Relaxed structures: Al5P2Sb3

In Al5P2Sb3, one P atom in 10 was replaced by O, Si or As. All runs used one cell of 50 atoms, in which the atoms and the lattice relaxed.

O substituting for P in Al5P2Sb3 (I-4m2), 1 in 10, spin-polarized, relaxed in r2SCAN:
50
Lattice="4.1249 -8.3756 0.0452 -8.2563 -4.1909 0.0244 -2.0631 -6.2029 -14.5537" pbc="T T T"
Al -6.187 -14.628 -14.505
Sb -8.258 -10.419 -13
Sb -0.025 -10.429 -12.962
Sb -4.102 -14.624 -12.928
Sb 0.002 -14.633 -12.91
Sb -4.118 -10.424 -12.935
Al -0.005 -12.516 -11.352
Al -8.245 -8.333 -11.368
Al 0 -8.312 -11.405
Al -4.126 -12.516 -11.338
Al -4.122 -8.337 -11.342
P -6.217 -12.479 -10.066
P 2.065 -12.514 -10.073
P -2.041 -8.331 -10.087
P -2.061 -12.53 -10.047
P -6.179 -8.308 -10.045
Al -6.186 -14.579 -8.82
Al -6.248 -10.385 -8.76
Al -2.047 -10.428 -8.817
Al -2.066 -6.24 -8.835
Al -2.013 -14.584 -8.71
Sb -4.137 -14.619 -7.187
Sb -4.13 -10.415 -7.244
Sb 0.03 -10.445 -7.218
Sb -4.043 -6.154 -7.112
Sb -0.086 -6.128 -7.129
Al -4.031 -12.502 -5.66
Al -4.212 -8.345 -5.655
Al -0.012 -8.326 -5.692
Al -3.738 -4.026 -5.509
Al -0.367 -4.007 -5.516
O -2.051 -3.477 -4.739
P 2.097 -8.308 -4.458
P -1.902 -12.598 -4.397
P -2.099 -8.562 -4.432
P -6.345 -8.355 -4.41
Al 2.073 -10.485 -3.417
Al -6.216 -10.438 -3.153
Al -2.081 -6.568 -3.18
Al -6.169 -6.29 -3.17
Al -2.062 -10.581 -3.12
Sb -0.062 -2.147 -1.697
Sb 0.089 -10.538 -1.638
Sb -4.119 -6.34 -1.553
Sb -0.022 -6.335 -1.574
Sb -4.147 -10.504 -1.543
Al -0.041 -0.059 -0.066
Al 0.032 -8.449 -0.008
Al -4.093 -4.211 -0.023
Al -0.025 -4.206 -0.039

O substituting for P in Al5P2Sb3 (I-4m2), 1 in 10, spin-polarized, relaxed in PBEsol:
50
Lattice="4.1219 -8.3564 0.0373 -8.2432 -4.1778 0.0192 -2.0599 -6.2011 -14.4831" pbc="T T T"
Sb -4.093 -14.593 -12.871
Sb 0.003 -14.605 -12.854
Sb -8.243 -10.399 -12.944
Sb -4.109 -10.407 -12.87
Sb -0.02 -10.41 -12.908
Al -4.119 -12.495 -11.277
Al -0.001 -12.493 -11.297
Al -8.231 -8.32 -11.311
Al -4.116 -8.324 -11.281
Al 0.004 -8.301 -11.349
P -6.207 -12.457 -10.02
P -2.056 -12.511 -10.002
P 2.065 -12.494 -10.03
P -6.17 -8.293 -9.997
P -2.034 -8.319 -10.041
Al -6.172 -14.556 -8.786
Al -2.039 -10.412 -8.785
Al -2.062 -6.234 -8.797
Al -2.007 -14.559 -8.672
Al -6.243 -10.368 -8.727
Sb -4.123 -10.398 -7.221
Sb 0.031 -10.444 -7.184
Sb -4.129 -14.611 -7.15
Sb -4.036 -6.138 -7.076
Sb -0.084 -6.114 -7.095
Al -0.003 -8.316 -5.68
Al -4.022 -12.483 -5.643
Al -4.21 -8.33 -5.637
Al -3.74 -4.031 -5.458
Al -0.373 -4.025 -5.456
O -2.057 -3.507 -4.686
P -1.898 -12.575 -4.399
P -2.092 -8.547 -4.437
P -6.336 -8.341 -4.408
P 2.098 -8.292 -4.449
Al 2.071 -10.461 -3.411
Al -6.197 -10.412 -3.163
Al -2.066 -6.558 -3.185
Al -6.163 -6.279 -3.176
Al -2.058 -10.562 -3.123
Sb -0.063 -2.134 -1.696
Sb -4.137 -10.471 -1.55
Sb 0.091 -10.502 -1.644
Sb -4.106 -6.305 -1.572
Sb -0.015 -6.305 -1.583
Al -0.041 -0.054 -0.067
Al -4.108 -8.392 0.031
Al 0.03 -8.421 -0.019
Al -4.082 -4.188 -0.028
Al -0.025 -4.184 -0.043

Si substituting for P in Al5P2Sb3 (I-4m2), 1 in 10, relaxed in r2SCAN:
50
Lattice="4.1648 -8.335 0 -8.3276 -4.1665 0 -2.0814 -6.2507 -14.8069" pbc="T T T"
Al -6.255 -14.589 -14.796
Al -2.081 -14.585 -14.79
Al -10.398 -10.413 -14.796
Sb -4.168 -14.586 -13.188
Sb 0.007 -14.585 -13.188
Sb -8.314 -10.416 -13.191
Sb -4.163 -10.418 -13.194
Sb -0.012 -10.419 -13.191
Al -4.162 -12.501 -11.576
Al 0.003 -12.5 -11.573
Al -8.329 -8.335 -11.573
Al -4.164 -8.334 -11.576
Al 0.001 -8.335 -11.574
P -6.242 -12.512 -10.3
P -2.078 -12.496 -10.303
P 2.083 -12.502 -10.298
P -6.248 -8.34 -10.303
P -2.084 -8.324 -10.3
Al -6.245 -14.593 -9.001
Al -2.081 -14.585 -9.025
Al -6.244 -10.428 -9.02
Al -2.082 -10.407 -9.02
Al -2.082 -6.243 -9.001
Sb -4.15 -14.586 -7.414
Sb -4.163 -10.418 -7.411
Sb -0.011 -10.423 -7.413
Sb -4.176 -6.249 -7.414
Sb 0.013 -6.246 -7.413
Al -4.192 -12.504 -5.8
Al -4.134 -8.332 -5.8
Al 0.001 -8.335 -5.806
Al -4.201 -4.17 -5.783
Al 0.038 -4.165 -5.783
P -2.125 -12.515 -4.515
P -2.067 -8.379 -4.506
P -6.201 -8.32 -4.515
P 2.069 -8.29 -4.506
Si -2.082 -4.167 -4.507
Al -6.248 -10.389 -3.232
Al -2.078 -10.447 -3.232
Al 2.079 -10.378 -3.246
Al -6.245 -6.25 -3.227
Al -2.077 -6.291 -3.246
Sb -4.163 -10.418 -1.603
Sb 0 -10.406 -1.598
Sb -4.159 -6.267 -1.601
Sb 0.002 -6.264 -1.598
Sb -0.004 -2.067 -1.601
Al -4.156 -4.17 -0.012
Al -0.007 -4.164 -0.012

Si substituting for P in Al5P2Sb3 (I-4m2), 1 in 10, relaxed in PBEsol:
50
Lattice="4.1498 -8.3122 0 -8.298 -4.1553 0 -2.0741 -6.2337 -14.771" pbc="T T T"
Al -6.236 -14.55 -14.759
Al -2.073 -14.546 -14.751
Al -10.359 -10.384 -14.759
Sb -4.155 -14.546 -13.151
Sb 0.008 -14.545 -13.151
Sb -8.282 -10.388 -13.155
Sb -4.148 -10.389 -13.158
Sb -0.015 -10.391 -13.155
Al -4.147 -12.467 -11.542
Al 0.002 -12.466 -11.54
Al -8.299 -8.313 -11.54
Al -4.15 -8.311 -11.542
Al 0.001 -8.312 -11.539
P -6.219 -12.48 -10.273
P -2.071 -12.46 -10.276
P 2.076 -12.468 -10.271
P -6.226 -8.319 -10.276
P -2.078 -8.299 -10.273
Al -6.222 -14.553 -8.982
Al -2.073 -14.546 -9.01
Al -6.222 -10.402 -9.002
Al -2.074 -10.377 -9.002
Al -2.075 -6.225 -8.982
Sb -4.134 -14.548 -7.397
Sb -4.148 -10.389 -7.393
Sb -0.012 -10.396 -7.395
Sb -4.163 -6.231 -7.397
Sb 0.013 -6.227 -7.395
Al -4.18 -12.471 -5.785
Al -4.116 -8.308 -5.785
Al 0.001 -8.312 -5.791
Al -4.186 -4.159 -5.769
Al 0.038 -4.153 -5.769
P -2.119 -12.483 -4.508
P -2.058 -8.358 -4.495
P -6.178 -8.296 -4.508
P 2.059 -8.266 -4.495
Si -2.074 -4.156 -4.498
Al -6.228 -10.357 -3.23
Al -2.069 -10.422 -3.23
Al 2.071 -10.35 -3.245
Al -2.07 -6.273 -3.245
Al -6.223 -6.233 -3.226
Sb -4.148 -10.389 -1.601
Sb 0.002 -10.375 -1.594
Sb -4.143 -6.252 -1.599
Sb 0 -6.249 -1.594
Sb -0.005 -2.059 -1.599
Al -4.141 -4.159 -0.014
Al -0.008 -4.153 -0.014

As substituting for P in Al5P2Sb3 (I-4m2), 1 in 10, relaxed in r2SCAN:
50
Lattice="4.17 -8.34 0 -8.3399 -4.17 0 -2.085 -6.255 -14.7723" pbc="T T T"
Al -6.262 -14.6 -14.763
Al -2.085 -14.595 -14.756
Al -10.418 -10.42 -14.763
Al -6.251 -10.426 -14.77
Al -2.089 -10.424 -14.77
Sb -4.174 -14.594 -13.161
Sb 0.004 -14.596 -13.161
Sb -8.334 -10.424 -13.162
Sb -4.17 -10.425 -13.162
Sb -0.006 -10.426 -13.162
Al -4.17 -12.511 -11.557
Al -0.001 -12.51 -11.557
Al -8.339 -8.34 -11.557
Al -4.17 -8.339 -11.557
Al 0 -8.34 -11.557
P -6.253 -12.515 -10.278
P -2.083 -12.507 -10.279
P 2.085 -12.51 -10.278
P -6.256 -8.343 -10.279
P -2.087 -8.335 -10.278
Al -6.255 -14.599 -8.994
Al -2.085 -14.595 -9.005
Al -6.252 -10.431 -9
Al -2.088 -10.419 -9
Al -2.085 -6.251 -8.994
Sb -4.164 -14.586 -7.4
Sb -4.17 -10.425 -7.392
Sb -0.006 -10.417 -7.399
Sb -4.176 -6.264 -7.4
Sb 0.006 -6.263 -7.399
Al -4.182 -12.508 -5.785
Al -8.282 -8.339 -5.817
Al -4.157 -8.342 -5.785
Al 0 -8.34 -5.783
Al -4.228 -4.171 -5.817
P -2.108 -12.515 -4.499
P -2.08 -8.363 -4.498
P -6.232 -8.335 -4.499
P 2.08 -8.317 -4.498
As -2.085 -4.17 -4.497
Al -6.253 -10.413 -3.213
Al -2.087 -10.437 -3.213
Al 2.084 -10.366 -3.18
Al -6.255 -6.255 -3.215
Al -2.083 -6.314 -3.18
Sb -4.17 -10.425 -1.602
Sb -0.01 -10.418 -1.592
Sb -4.179 -6.263 -1.594
Sb 0.01 -6.261 -1.592
Sb 0.009 -2.077 -1.594

As substituting for P in Al5P2Sb3 (I-4m2), 1 in 10, relaxed in PBEsol:
50
Lattice="4.1599 -8.3199 0 -8.3198 -4.1599 0 -2.08 -6.2399 -14.7212" pbc="T T T"
Al -6.248 -14.565 -14.711
Al -2.08 -14.56 -14.703
Al -10.392 -10.395 -14.711
Al -6.235 -10.401 -14.719
Al -2.085 -10.399 -14.719
Sb -4.165 -14.558 -13.112
Sb 0.005 -14.561 -13.112
Sb -8.313 -10.399 -13.114
Sb -4.16 -10.4 -13.113
Sb -0.007 -10.401 -13.114
Al -4.159 -12.481 -11.51
Al -0.001 -12.48 -11.512
Al -8.319 -8.32 -11.512
Al -4.161 -8.319 -11.51
Al 0 -8.32 -11.511
P -6.238 -12.486 -10.242
P -2.078 -12.476 -10.242
P 2.08 -12.48 -10.242
P -6.242 -8.324 -10.242
P -2.082 -8.314 -10.242
Al -6.24 -14.565 -8.966
Al -2.08 -14.56 -8.979
Al -6.237 -10.407 -8.972
Al -2.083 -10.393 -8.972
Al -2.08 -6.235 -8.966
Sb -4.154 -14.55 -7.375
Sb -4.16 -10.4 -7.366
Sb -0.006 -10.391 -7.374
Sb -4.166 -6.25 -7.375
Sb 0.006 -6.249 -7.374
Al -4.174 -12.478 -5.763
Al -8.259 -8.319 -5.796
Al -4.146 -8.322 -5.763
Al 0 -8.32 -5.76
Al -4.22 -4.161 -5.796
P -2.104 -12.486 -4.484
P -6.215 -8.314 -4.484
P -2.074 -8.345 -4.483
P 2.074 -8.295 -4.483
As -2.08 -4.16 -4.482
Al -6.238 -10.386 -3.207
Al -2.082 -10.414 -3.207
Al 2.078 -10.338 -3.172
Al -2.078 -6.302 -3.172
Al -6.24 -6.24 -3.21
Sb -4.16 -10.4 -1.599
Sb -0.011 -10.393 -1.589
Sb -4.17 -6.249 -1.591
Sb 0.011 -6.247 -1.589
Sb 0.01 -2.071 -1.591
